Relaxed structures: In3Ga4Sb7

One point defect at a time was put into In3Ga4Sb7: Sb vacancy (site 3 of 7); Sb vacancy (site 7 of 7); Sb interstitial. The perfect cell has 28 atoms. Its lattice was held, and the atoms relaxed.

In3Ga4Sb7 (P1), relaxed in PBEsol:
28
Lattice="-7.3634 2.2216 0.0017 0.0001 8.8864 0 1.3418 -4.4432 -13.2855" pbc="T T T"
Sb 0.617 -2.223 -11.84
Sb 0.617 2.221 -11.84
Ga -1.99 -2.22 -11.488
Ga -1.99 2.223 -11.488
Sb -2.599 0.002 -10.135
Sb -2.599 4.445 -10.135
In -5.31 -0.002 -9.43
In -5.31 4.441 -9.43
Sb -5.956 2.22 -7.865
Sb -5.956 6.663 -7.865
In -1.384 0.001 -7.592
In -1.384 4.444 -7.592
Sb -2.116 2.223 -6.054
Sb -2.116 6.666 -6.054
Ga -4.716 2.22 -5.53
Ga -4.716 6.663 -5.53
Sb -5.41 4.442 -4.201
Sb -5.41 8.886 -4.201
Ga -0.694 2.222 -3.817
Ga -0.694 6.665 -3.817
Sb -1.389 0.001 -2.502
Sb -1.389 4.444 -2.502
Ga -3.992 4.443 -1.941
Ga -3.992 8.887 -1.941
Sb -4.563 2.222 -0.557
Sb -4.562 6.666 -0.557
In -7.338 2.22 -0.069
In -7.338 6.663 -0.069

A neutral Sb vacancy (site 3 of 7) in In3Ga4Sb7 (P1), 28-atom cell, relaxed in PBEsol:
27
Lattice="-7.3634 2.2216 0.0017 0.0001 8.8864 0 1.3418 -4.4432 -13.2855" pbc="T T T"
In -6.011 2.36 -13.151
Sb 0.519 -2.234 -11.873
Ga -2.098 -2.259 -11.515
Ga -2.084 2.212 -11.373
Sb 0.64 2.316 -11.434
Sb -2.789 -0.084 -10.062
Sb -2.737 4.488 -10.048
In -5.601 -0.238 -9.322
In -5.335 5.103 -8.717
Sb -5.936 2.3 -7.993
In -0.776 4.595 -7.916
In -1.361 0.088 -7.565
Sb -2.006 2.458 -6.184
Sb -1.969 6.587 -6.208
Ga -4.642 6.375 -5.836
Ga -4.677 2.155 -5.663
Sb -5.341 8.702 -4.449
Sb -5.404 4.331 -4.251
Ga -0.703 2.224 -3.851
Ga -0.652 6.604 -3.877
Sb -1.382 -0.051 -2.562
Sb -1.344 4.443 -2.419
Ga -4.014 8.799 -2.055
Ga -3.992 4.431 -1.947
Sb -4.656 2.156 -0.64
Sb -4.577 6.648 -0.523
In -0.086 8.797 -0.033

A neutral Sb vacancy (site 7 of 7) in In3Ga4Sb7 (P1), 28-atom cell, relaxed in PBEsol:
27
Lattice="-7.3634 2.2216 0.0017 0.0001 8.8864 0 1.3418 -4.4432 -13.2855" pbc="T T T"
In 1.22 4.488 -13.215
Sb 0.773 -1.867 -12.104
Sb 0.82 1.931 -12.12
Ga -1.847 -2.148 -11.61
Ga -1.587 2.132 -11.081
Sb -2.515 4.478 -10.21
Sb -2.648 -0.066 -10.089
In -5.322 4.424 -9.569
In -5.439 0.041 -9.544
Sb -5.986 6.656 -7.971
Sb -5.964 2.249 -7.885
In -1.416 4.428 -7.576
In -1.399 -0.009 -7.527
Sb -2.177 2.223 -5.996
Sb -2.21 6.642 -6.028
Ga -4.84 6.651 -5.561
Ga -4.788 2.241 -5.491
Sb -5.555 8.879 -4.211
Sb -5.52 4.456 -4.126
Ga -0.87 2.233 -3.671
Ga -0.84 6.616 -3.749
Sb -1.593 -0.07 -2.39
Sb -1.398 4.474 -2.256
Ga -4.158 4.538 -1.757
Ga -4.27 8.814 -1.848
In -6.174 6.653 -0.662
Sb -4.706 2.22 -0.524

A neutral Sb interstitial in In3Ga4Sb7 (P1), 28-atom cell, relaxed in PBEsol:
29
Lattice="-7.3634 2.2216 0.0017 0.0001 8.8864 0 1.3418 -4.4432 -13.2855" pbc="T T T"
In -6.008 2.312 -13.235
Sb 0.522 2.404 -11.913
Sb 0.493 -2.14 -11.814
Ga -2.071 2.178 -11.606
Ga -2.116 -2.168 -11.543
Sb -2.77 4.423 -10.386
Sb -2.663 0.03 -10.165
In -5.359 0.003 -9.456
In -5.419 4.511 -9.498
Sb -5.993 2.258 -7.96
In -1.53 4.472 -7.906
Sb -6.061 6.702 -7.899
In -1.4 0.15 -7.635
Sb -2.314 6.704 -6.373
Sb -2.127 2.37 -6.109
Ga -4.728 2.338 -5.657
Ga -4.816 6.663 -5.546
Sb -0.422 5.343 -4.796
Sb -5.533 4.447 -4.265
Sb -5.214 8.993 -4.26
Ga -0.806 2.11 -3.786
Sb -1.354 -0.246 -2.765
Sb -1.532 4.268 -2.391
Ga -4.165 4.427 -2.008
Ga -6.93 8.883 -1.961
Ga -3.838 8.929 -1.916
Sb -4.614 6.666 -0.665
Sb -4.695 2.238 -0.601
In -0.17 0.221 -0.218
